Crystal record: Co3PdMn3 (R3)

This crystal was modelled from Co3PdNi3 (R3; itself made from Ni by substitution) by replacing Ni by Mn.

How was it computed?
PBEsol: plane-wave DFT (VASP), gave the structure
PET-OMat-S: machine-learned potential, relaxed for itself

Computing times, on virtual CPUs of a shared server
Method | k-points | One run
PBEsol (VASP) | 9×9×9 | 4 min on 12 CPUs
PET-OMat-S | n/a | under 1 s on 1 CPU
One run is the wall time to compute the 7-atom cell from scratch, at fixed geometry with those k-points, plus any analysis of its bands, orbitals and charges, which differs between methods.

The density of states is a broadened average over interpolated bands, and can be 20% or more from the value at the Fermi level itself. The formation energy's elemental references include antiferromagnetic fcc Mn. The spins were started parallel, and another order may lie lower.

Where are the atoms?
data_Co3PdMn3
_symmetry_space_group_name_H-M 'R3'
_symmetry_Int_Tables_number 146
_cell_length_a 6.549
_cell_length_b 6.549
_cell_length_c 6.108
_cell_angle_alpha 90
_cell_angle_beta 90
_cell_angle_gamma 120
loop_
_atom_site_label
_atom_site_fract_x
_atom_site_fract_y
_atom_site_fract_z
Co1 0.0993 0.6273 0.323
Mn1 0.1442 0.4406 0.0114
Pd1 0 0 0.9968

What is known of its stability?
At 0 K, PET-OMat-S finds no imaginary vibration in a supercell of 56 atoms. In PBEsol it is unstable against its elements.

What does the calculation predict?
Property | PBEsol | PET-OMat-S
Formation energy (eV/atom) | 0.105 | 0.088
Spin moment per atom (μB) | 0.34 | n/a
Volume per atom (Å³) | 10.80 | 11.81
Bulk modulus (GPa) | n/a | 45
Density of states at E_F (states/eV per atom) | 1.43 | n/a

It has no band gap in PBEsol, and the states at the Fermi level are mainly Co d and Mn d.